Relaxed structures: Sb

Films of Sb with (11-20) faces were cut to different thicknesses. Each has the bulk's composition, and bare surfaces. The in-plane lattice was held at the bulk's, and all atoms relaxed.

The (11-20) surface of Sb (R-3m), 4.4 Å film, relaxed in PBE (VASP):
4
Lattice="6.3414 -0.0001 0 -0.2989 4.5788 0 0 0 15.1886" pbc="T T F"
Sb 1.45 0.008 6.689
Sb 4.593 4.571 6.689
Sb 1.572 2.281 8.5
Sb 4.471 2.297 8.5

The (11-20) surface of Sb (R-3m), 6.6 Å film, relaxed in PBE (VASP):
6
Lattice="6.3414 -0.0001 0 -0.2989 4.5788 0 0 0 17.3772" pbc="T T F"
Sb 1.348 0.077 6.637
Sb 4.695 4.502 6.637
Sb 4.529 2.234 8.689
Sb 1.513 2.345 8.689
Sb 1.348 0.077 10.74
Sb 4.695 4.502 10.74

The (11-20) surface of Sb (R-3m), 8.8 Å film, relaxed in PBE (VASP):
8
Lattice="6.3414 -0.0001 0 -0.2989 4.5788 0 0 0 19.5658" pbc="T T F"
Sb 1.438 0.013 6.606
Sb 4.605 4.566 6.606
Sb 1.562 2.276 8.449
Sb 4.481 2.303 8.449
Sb 1.459 0.013 11.116
Sb 4.583 4.566 11.116
Sb 1.583 2.277 12.96
Sb 4.459 2.302 12.96

The (11-20) surface of Sb (R-3m), 10.9 Å film, relaxed in PBE (VASP):
10
Lattice="6.3414 -0.0001 0 -0.2989 4.5788 0 0 0 21.7544" pbc="T T F"
Sb 1.389 0.071 6.658
Sb 4.654 4.508 6.658
Sb 1.535 2.327 8.609
Sb 4.507 2.252 8.609
Sb 1.376 0.097 10.877
Sb 4.666 4.482 10.877
Sb 1.535 2.327 13.145
Sb 4.507 2.252 13.145
Sb 1.389 0.071 15.097
Sb 4.654 4.508 15.097
